Crystal record: Pb4BiSbBr2 (Imma)

This crystal was derived from Pb4AsSbBr2 (P2/m) by replacing As by Bi, then rearranging the Br and Sb atoms into a pattern of space group Imma.

Structure relaxed by r2SCAN in the program VASP. Relaxed separately: PBEsol (VASP) and the machine-learned potential SevenNet-l3i5.

Computing times, on virtual CPUs of a shared Intel Xeon server
Method | k-points | One run
r2SCAN (VASP) | 5×5×5 | 2.9 min on 16 CPUs
PBEsol (VASP) | 5×5×5 | 2.9 min on 8 CPUs
SevenNet-l3i5 | n/a | under 1 s on 1 CPU
One run is the wall time to compute the 16-atom cell from scratch, at fixed geometry with those k-points, plus any analysis of its bands, orbitals and charges, which differs between methods.

A machine-learned potential finds that this structure, once disturbed, distorts and gains at least 23 meV per atom. The formation energy's elemental references include the Br2 molecule. The density of states is a broadened average over interpolated bands, and can be 20% or more from the value at the Fermi level itself.

data_Pb4BiSbBr2
_symmetry_space_group_name_H-M 'Imma'
_symmetry_Int_Tables_number 74
_cell_length_a 9.194
_cell_length_b 13.053
_cell_length_c 9.117
_cell_angle_alpha 90
_cell_angle_beta 90
_cell_angle_gamma 90
loop_
_atom_site_label
_atom_site_fract_x
_atom_site_fract_y
_atom_site_fract_z
Bi1 0.25 0.25 0.25
Br1 0.25 0.25 0.75
Br2 0 0 0.5
Sb1 0 0 0
Pb1 0 0.25 0.4823
Pb2 0 0.25 0.0063
Pb3 0.25 0.0063 0.25

Method | Formation energy (eV/atom) | Volume per atom (Å³) | Bulk modulus (GPa) | Density of states within 0.4 eV of E_F (states/eV per atom)
r2SCAN | −0.386 | 34.19 | n/a | 0.23
PBEsol | −0.290 | 32.64 | n/a | 0.28
SevenNet-l3i5 | −0.319 | 34.92 | 26 | n/a

It has no band gap in r2SCAN, and the states at the Fermi level are mainly Sb p and Pb p.

At 0 K, SevenNet-l3i5 finds it unstable, with imaginary vibration at the zone centre (down to 38i cm⁻¹). In r2SCAN another ordering, of space group P2/m, lies 84 meV/atom lower.